Relaxed structures: NaAg2SbS4

Hydrostatic pressure was applied to NaAg2SbS4. The atoms and the lattice relaxed at each pressure.

NaAg2SbS4 (I-42m), at 2 GPa, relaxed in PBE (VASP):
{"group": "I-42m", "cell": {"a": 6.185, "c": 10.355}, "sites": [["Ag", "4d", 0, 0.5, 0.25], ["Na", "2b", 0, 0, 0.5], ["S", "8i", 0.2235, 0.2235, 0.8697], ["Sb", "2a", 0, 0, 0]]}

NaAg2SbS4 (I-42m), at 4 GPa, relaxed in PBE (VASP):
{"group": "I-42m", "cell": {"a": 6.198, "c": 9.863}, "sites": [["Ag", "4d", 0, 0.5, 0.25], ["Na", "2b", 0, 0, 0.5], ["S", "8i", 0.2252, 0.2252, 0.8687], ["Sb", "2a", 0, 0, 0]]}

NaAg2SbS4 (I-42m), at 6 GPa, relaxed in PBE (VASP):
{"group": "I-42m", "cell": {"a": 6.958, "c": 6.898}, "sites": [["Ag", "4d", 0, 0.5, 0.25], ["Na", "2b", 0, 0, 0.5], ["S", "8i", 0.197, 0.197, 0.8059], ["Sb", "2a", 0, 0, 0]]}
